Relaxed structures from a DFT study of GaN (P63mc) with Mg on 1.39% of the Ga sites (6.1×10²⁰ cm⁻³); periodic array of neutral dopants, at the undoped r2SCAN lattice

They can include metastable forms, forms that only their symmetry keeps from distorting, and reference structures, such as a clean host or a free molecule. Many lattices were held, and may come from another functional.

A doped cell (71 Ga, 1 Mg and 72 N atoms), relaxed in r2SCAN on the undoped crystal's lattice:
144
Lattice="0 11.0292 0 -9.5516 5.5146 0 0 0 15.5533" pbc="T T T"
Ga 0 1.838 0.014
Ga -4.776 4.596 0.001
Ga -3.184 7.353 -0.001
Ga 0 7.353 0.001
Ga -4.776 10.11 0.001
Ga -6.368 12.867 -0.001
N -3.189 1.842 1.944
N -1.598 4.599 1.944
N -6.362 7.356 1.944
N -7.954 10.113 1.944
N -1.592 10.104 1.944
N -7.96 15.618 1.944
N 0 1.838 1.964
N -4.777 4.596 1.953
N -3.184 7.353 1.95
N 0 7.351 1.953
N -4.774 10.111 1.953
N -6.368 12.867 1.95
Ga -3.183 3.676 2.594
Ga 0 3.689 2.607
Ga -7.949 6.428 2.607
Ga -4.776 6.435 2.595
Ga -1.593 6.432 2.595
Ga -6.369 9.19 2.594
Ga -3.182 9.191 2.595
Ga 0 9.192 2.594
Ga -7.958 11.947 2.595
Ga -1.602 11.942 2.607
Ga -4.775 11.95 2.595
Ga -6.369 14.705 2.595
N -3.182 3.676 4.546
N 0 3.759 4.519
N -7.888 6.392 4.519
N -4.761 6.431 4.546
N -1.597 6.448 4.546
N -6.369 9.19 4.546
N -3.194 9.179 4.546
N 0 9.193 4.546
N -4.791 11.946 4.546
N -1.664 11.907 4.519
N -7.954 11.963 4.546
N -6.358 14.694 4.546
Mg 0 1.838 5.173
Ga -7.95 4.604 5.179
Ga -4.773 4.594 5.182
Ga -1.58 4.6 5.179
Ga -6.37 7.34 5.179
Ga -3.184 7.353 5.19
Ga 0 7.356 5.182
Ga -7.972 10.114 5.179
Ga -4.779 10.108 5.182
Ga -1.602 10.119 5.179
Ga -6.368 12.867 5.19
Ga -3.181 12.855 5.179
N -7.957 4.594 7.139
N -4.775 4.595 7.138
N -1.592 4.598 7.139
N -6.365 7.352 7.139
N -3.184 7.353 7.143
N 0 7.353 7.138
N -7.959 10.113 7.139
N -4.776 10.11 7.138
N -1.594 10.108 7.139
N -6.368 12.867 7.143
N -3.186 12.866 7.139
N 0 1.838 7.21
Ga -1.579 0.927 7.779
Ga -6.369 3.678 7.776
Ga -3.181 3.674 7.773
Ga 0 3.662 7.779
Ga -7.973 6.441 7.779
Ga -4.778 6.434 7.776
Ga -1.591 6.431 7.776
Ga -6.371 9.189 7.773
Ga -3.182 9.193 7.776
Ga 0 9.195 7.773
Ga -7.961 11.946 7.776
Ga -4.773 11.949 7.776
N -6.367 3.676 9.731
N -3.183 3.676 9.73
N 0 3.685 9.743
N -7.952 6.429 9.743
N -4.775 6.433 9.731
N -1.592 6.435 9.731
N -6.369 9.191 9.73
N -3.185 9.19 9.731
N 0 9.192 9.73
N -7.96 11.95 9.731
N -4.777 11.948 9.731
N -1.6 11.944 9.743
Ga 0 1.838 10.358
Ga -7.959 4.595 10.371
Ga -4.775 4.595 10.367
Ga -1.591 4.596 10.371
Ga -6.367 7.352 10.371
Ga -3.184 7.353 10.367
Ga 0 7.354 10.367
Ga -7.96 10.111 10.371
Ga -4.777 10.109 10.367
Ga -1.593 10.11 10.371
Ga -6.368 12.867 10.367
Ga -3.184 12.867 10.371
N -3.185 1.839 12.325
N 0 1.838 12.319
N -4.776 4.596 12.32
N -1.593 4.596 12.325
N -6.366 7.353 12.325
N -3.184 7.353 12.321
N 0 7.352 12.32
N -7.958 10.111 12.325
N -4.775 10.11 12.32
N -1.592 10.109 12.325
N -6.368 12.867 12.321
N -7.96 15.623 12.325
Ga -1.59 0.92 12.96
Ga -6.367 3.676 12.96
Ga -3.185 3.677 12.96
Ga 0 3.674 12.96
Ga -7.962 6.435 12.96
Ga -4.775 6.433 12.96
Ga -1.592 6.434 12.96
Ga -6.367 9.192 12.96
Ga -3.185 9.191 12.96
Ga 0 9.19 12.96
Ga -7.96 11.949 12.96
Ga -4.776 11.948 12.96
N -1.591 0.92 14.914
N -6.366 3.676 14.912
N -3.185 3.677 14.911
N 0 3.675 14.914
N -7.961 6.434 14.914
N -4.775 6.433 14.912
N -1.592 6.435 14.912
N -6.366 9.192 14.911
N -3.185 9.191 14.912
N 0 9.189 14.911
N -7.96 11.95 14.912
N -4.777 11.947 14.912
Ga -3.184 1.839 15.551
Ga -7.96 4.595 15.551
Ga -1.593 4.596 15.551
Ga -6.367 7.354 15.551
Ga -7.959 10.11 15.551
Ga -1.592 10.109 15.551
